PbGeSi6 (Amm2)

PbGeSi6 was derived from SnGeSi6 (Amm2; itself made from Si by substitution) by replacing Sn by Pb.

VASP relaxed the cell in r2SCAN, with PBE PAW potentials (Si, Ge_d, Pb_d), a 520 eV cutoff, Gaussian smearing of 0.1 eV. A copy was also relaxed with PBEsol (Quantum ESPRESSO) and the machine-learned potential PET-OMat-S.

Computing times, on virtual CPUs of a shared Intel Xeon server
Method | k-points | One run
r2SCAN (VASP) | 10×6×6 | not given
r2SCAN (GPAW) | 10×6×6 | 3.5 min on 8 CPUs
PBEsol (Quantum ESPRESSO) | 10×6×6 | not given
TASK (GPAW) | 10×6×6 | 3.7 min on 2 CPUs
MS2 (GPAW) | 10×6×6 | 7.3 min on 6 CPUs
HSE12s (VASP) | 6×4×4 | not given
HSE06 (VASP) | 10×6×6 | not given
PET-OMat-S | n/a | 1.1 s on 1 CPU
One run is the wall time to compute the 8-atom cell from scratch, at fixed geometry with those k-points, plus any analysis of its bands, orbitals and charges, which differs between methods. HSE06 (VASP) takes its exact exchange from every second k-point along each axis.

The crystal is orthorhombic, Amm2 (No. 38), with a = 3.975 Å, b = 7.981 Å, c = 11.328 Å. Its sites are Si 4e (1/2, 0.262, 0.1162), 4d (0, 0.250, 0.0002), 2a (0, 0, 0.8768), 2a (0, 0, 0.3920); Ge 2b (1/2, 0, 0.7491); Pb 2b (1/2, 0, 0.2494).

Property | Method and value
Formation energy (eV/atom) | r2SCAN gives 0.174, PBEsol gives 0.178, PET-OMat-S gives 0.187
Volume per atom (Å³) | r2SCAN gives 22.46, PBEsol gives 22.31, PET-OMat-S gives 22.98
Bulk modulus (GPa) | PBEsol gives 76, PET-OMat-S gives 69
Shear modulus (GPa) | PBEsol gives 45, PET-OMat-S gives 41
Debye temperature from elasticity (K) | PBEsol gives 386, PET-OMat-S gives 371
Highest TO phonon at Γ (cm⁻¹) | PBEsol gives 477, PET-OMat-S gives 467

It has no band gap in r2SCAN.

At 0 K, PBEsol finds no imaginary vibration at the zone centre. In r2SCAN it is unstable against its elements.